Relaxed structures: Ti2N

Films of Ti2N with (101) faces were cut to different thicknesses. Each has the bulk's composition, and bare surfaces. The in-plane lattice was held at the bulk's, and all atoms relaxed.

The (101) surface of Ti2N (P42/mnm), 5.1 Å film, relaxed in r2SCAN:
12
Lattice="4.9354 0 0 0 5.7874 0 0 0 17.0816" pbc="T T F"
Ti 0.897 0.272 6.84
Ti 1.571 3.165 6.84
N 2.524 1.37 7.161
N 4.879 4.264 7.161
Ti 4.114 2.427 7.916
Ti 3.289 5.321 7.916
Ti 1.646 1.517 9.166
Ti 0.822 4.411 9.166
N 0.056 2.575 9.921
N 2.411 5.468 9.921
Ti 4.039 0.779 10.242
Ti 3.364 3.673 10.242

The (101) surface of Ti2N (P42/mnm), 5.1 Å film, relaxed in PBEsol:
12
Lattice="4.9026 0 0 0 5.7492 0 0 0 17.0816" pbc="T T F"
Ti 0.875 0.281 6.859
Ti 1.576 3.156 6.859
N 2.504 1.361 7.179
N 4.85 4.235 7.179
Ti 4.094 2.409 7.913
Ti 3.26 5.284 7.913
Ti 1.643 1.509 9.169
Ti 0.809 4.384 9.169
N 0.052 2.558 9.903
N 2.399 5.433 9.903
Ti 4.027 0.763 10.223
Ti 3.327 3.637 10.223

The (101) surface of Ti2N (P42/mnm), 7.7 Å film, relaxed in r2SCAN:
18
Lattice="4.9354 0 0 0 5.7874 0 0 0 19.6423" pbc="T T F"
Ti 0.927 0.243 6.752
Ti 1.54 3.137 6.752
N 2.52 1.373 7.165
N 4.883 4.267 7.165
Ti 4.061 2.488 7.955
Ti 3.342 5.382 7.955
Ti 1.54 1.485 9.121
Ti 0.927 4.379 9.121
N 0 2.63 9.821
N 2.468 5.523 9.821
Ti 4.008 0.881 10.522
Ti 3.395 3.774 10.522
Ti 0.874 2.771 11.687
Ti 1.594 5.665 11.687
N 0.053 0.993 12.477
N 2.415 3.886 12.477
Ti 3.395 2.122 12.891
Ti 4.008 5.016 12.891

The (101) surface of Ti2N (P42/mnm), 7.7 Å film, relaxed in PBEsol:
18
Lattice="4.9026 0 0 0 5.7492 0 0 0 19.6423" pbc="T T F"
Ti 0.92 0.24 6.771
Ti 1.532 3.115 6.771
N 2.503 1.364 7.184
N 4.851 4.238 7.184
Ti 4.024 2.48 7.972
Ti 3.33 5.355 7.972
Ti 1.526 1.463 9.122
Ti 0.925 4.337 9.122
N 0 2.612 9.821
N 2.451 5.487 9.821
Ti 3.977 0.887 10.521
Ti 3.377 3.762 10.521
Ti 0.879 2.745 11.67
Ti 1.573 5.619 11.67
N 0.051 0.986 12.458
N 2.4 3.861 12.458
Ti 3.371 2.11 12.871
Ti 3.983 4.985 12.871

The (101) surface of Ti2N (P42/mnm), 10.2 Å film, relaxed in r2SCAN:
24
Lattice="4.9354 0 0 0 5.7874 0 0 0 22.203" pbc="T T F"
Ti 0.937 0.241 6.737
Ti 1.531 3.135 6.737
N 2.525 1.379 7.157
N 4.878 4.273 7.157
Ti 4.047 2.509 7.95
Ti 3.356 5.402 7.95
Ti 1.517 1.472 9.095
Ti 0.951 4.366 9.095
N 4.929 2.643 9.82
N 2.474 5.537 9.82
Ti 3.972 0.952 10.553
Ti 3.431 3.845 10.553
Ti 0.964 2.729 11.65
Ti 1.504 5.623 11.65
N 0.006 1.037 12.383
N 2.462 3.931 12.383
Ti 3.419 2.209 13.108
Ti 3.984 5.103 13.108
Ti 0.888 1.172 14.253
Ti 1.579 4.066 14.253
N 2.411 2.302 15.046
N 0.057 5.195 15.046
Ti 3.404 0.546 15.466
Ti 3.999 3.44 15.466

The (101) surface of Ti2N (P42/mnm), 10.2 Å film, relaxed in PBEsol:
24
Lattice="4.9026 0 0 0 5.7492 0 0 0 22.203" pbc="T T F"
Ti 0.93 0.236 6.763
Ti 1.521 3.111 6.763
N 2.505 1.369 7.186
N 4.848 4.243 7.186
Ti 4.011 2.499 7.976
Ti 3.343 5.374 7.976
Ti 1.504 1.455 9.107
Ti 0.947 4.33 9.107
N 4.898 2.628 9.828
N 2.456 5.502 9.828
Ti 3.943 0.951 10.556
Ti 3.411 3.825 10.556
Ti 0.959 2.706 11.647
Ti 1.492 5.581 11.647
N 0.005 1.029 12.375
N 2.447 3.903 12.375
Ti 3.399 2.201 13.096
Ti 3.955 5.076 13.096
Ti 0.891 1.157 14.227
Ti 1.56 4.032 14.227
N 2.397 2.288 15.017
N 0.054 5.162 15.017
Ti 3.382 0.545 15.44
Ti 3.972 3.42 15.44
